Relaxed structures: Cu2O

In Cu2O, every Cu atom was replaced by Li, Ag or In. Each began in the structure of Cu2O, and the atoms and the lattice relaxed within its symmetry.

Cu2O (Pn-3m), relaxed in r2SCAN+D3(BJ) (VASP):
{"group": "Pn-3m", "origin": 2, "cell": {"a": 4.238}, "sites": [["Cu", "4c", 0, 0, 0.5], ["O", "2a", 0.25, 0.25, 0.25]]}

Li2O (Pn-3m), unstable to distortion according to a learned potential, relaxed in PBEsol (Quantum ESPRESSO):
{"group": "Pn-3m", "origin": 2, "cell": {"a": 4.138}, "sites": [["Li", "4c", 0, 0, 0.5], ["O", "2a", 0.25, 0.25, 0.25]]}

Li2O (Pn-3m), unstable to distortion according to a learned potential, relaxed in r2SCAN+D3(BJ) (VASP):
{"group": "Pn-3m", "origin": 2, "cell": {"a": 4.122}, "sites": [["Li", "4c", 0, 0, 0.5], ["O", "2a", 0.25, 0.25, 0.25]]}

Li2O (Pn-3m), unstable to distortion according to a learned potential, relaxed in optB88-vdW (SIESTA):
{"group": "Pn-3m", "origin": 2, "cell": {"a": 4.211}, "sites": [["Li", "4c", 0, 0, 0.5], ["O", "2a", 0.25, 0.25, 0.25]]}

Ag2O (Pn-3m), relaxed in PBEsol (Quantum ESPRESSO):
{"group": "Pn-3m", "origin": 2, "cell": {"a": 4.716}, "sites": [["Ag", "4c", 0, 0, 0.5], ["O", "2a", 0.25, 0.25, 0.25]]}

Ag2O (Pn-3m), relaxed in r2SCAN+D3(BJ) (VASP):
{"group": "Pn-3m", "origin": 2, "cell": {"a": 4.728}, "sites": [["Ag", "4c", 0, 0, 0.5], ["O", "2a", 0.25, 0.25, 0.25]]}

Ag2O (Pn-3m), relaxed in optB88-vdW (SIESTA):
{"group": "Pn-3m", "origin": 2, "cell": {"a": 4.813}, "sites": [["Ag", "4c", 0, 0, 0.5], ["O", "2a", 0.25, 0.25, 0.25]]}

In2O (Pn-3m), unstable to distortion according to a learned potential, relaxed in PBEsol (Quantum ESPRESSO):
{"group": "Pn-3m", "origin": 2, "cell": {"a": 5.012}, "sites": [["In", "4c", 0, 0, 0.5], ["O", "2a", 0.25, 0.25, 0.25]]}

In2O (Pn-3m), unstable to distortion according to a learned potential, relaxed in r2SCAN+D3(BJ) (VASP):
{"group": "Pn-3m", "origin": 2, "cell": {"a": 5.009}, "sites": [["In", "4c", 0, 0, 0.5], ["O", "2a", 0.25, 0.25, 0.25]]}

In2O (Pn-3m), unstable to distortion according to a learned potential, relaxed in optB88-vdW (SIESTA):
{"group": "Pn-3m", "origin": 2, "cell": {"a": 5.231}, "sites": [["In", "4c", 0, 0, 0.5], ["O", "2a", 0.25, 0.25, 0.25]]}
